Relaxed structures: CrVO4

Films of CrVO4 with (110) faces were cut to different thicknesses. Each has the bulk's composition, and bare surfaces. Indices refer to the conventional cell of the ordered crystal (I41md). On the tetragonal axes of the simpler crystal in which V and Cr aren't told apart, (110) is of the type {100}. The in-plane lattice was held at the bulk's, and all atoms relaxed.

The (110) surface of CrVO4 (I41md), 4.6 Å film, spin-polarized, relaxed in PBE (VASP):
12
Lattice="5.3834 -0.0001 0 -2.323 4.8564 0 0 0 17.1009" pbc="T T F"
O -0.628 2.005 6.494
O 1.089 4.431 6.476
V 3.692 0.998 7.398
Cr -0.291 3.615 7.538
O 1.883 0.61 8.103
O 3.437 2.912 8.302
O 4.598 0.483 8.799
O 0.721 3.038 8.998
Cr 0.87 1.186 9.563
V 2.531 3.426 9.703
O 2.25 2.003 10.625
O -1.789 4.433 10.607

The (110) surface of CrVO4 (I41md), 6.8 Å film, spin-polarized, relaxed in PBE (VASP):
18
Lattice="5.3834 -0.0001 0 -2.323 4.8564 0 0 0 19.3781" pbc="T T F"
O -0.733 2.078 6.487
O 0.968 4.546 6.494
V 3.611 1.084 7.442
Cr -0.434 3.678 7.534
O 1.832 0.623 8.17
O 3.328 2.988 8.271
O 4.587 0.496 8.82
O 0.698 2.987 8.804
Cr 0.774 1.228 9.689
V 2.218 3.52 9.689
O 2.394 1.919 10.574
O -1.532 4.352 10.558
O 1.259 4.292 11.108
O -0.228 1.921 11.208
Cr 3.505 1.196 11.844
V -0.58 3.726 11.936
O 2.191 0.235 12.891
O 3.684 2.835 12.884

The (110) surface of CrVO4 (I41md), 9.1 Å film, spin-polarized, relaxed in PBE (VASP):
24
Lattice="5.3834 -0.0001 0 -2.323 4.8564 0 0 0 21.6552" pbc="T T F"
O 1.009 4.503 6.446
O -0.673 2.04 6.461
V 3.66 1.042 7.395
Cr -0.346 3.635 7.519
O 1.882 0.593 8.137
O 3.376 2.933 8.239
O 4.624 0.475 8.762
O 0.783 2.994 8.801
Cr 0.827 1.195 9.623
V 2.407 3.474 9.678
O -1.578 4.325 10.488
O 2.392 1.93 10.567
O -0.3 1.93 11.088
O 1.114 4.325 11.167
Cr 3.518 1.194 12.033
V -0.285 3.474 11.977
O 1.932 0.475 12.893
O 3.474 2.993 12.855
O 0.684 2.933 13.417
O 4.574 0.593 13.519
Cr 2.346 3.635 14.137
V 0.968 1.042 14.26
O 2.019 2.04 15.194
O -1.683 4.503 15.209
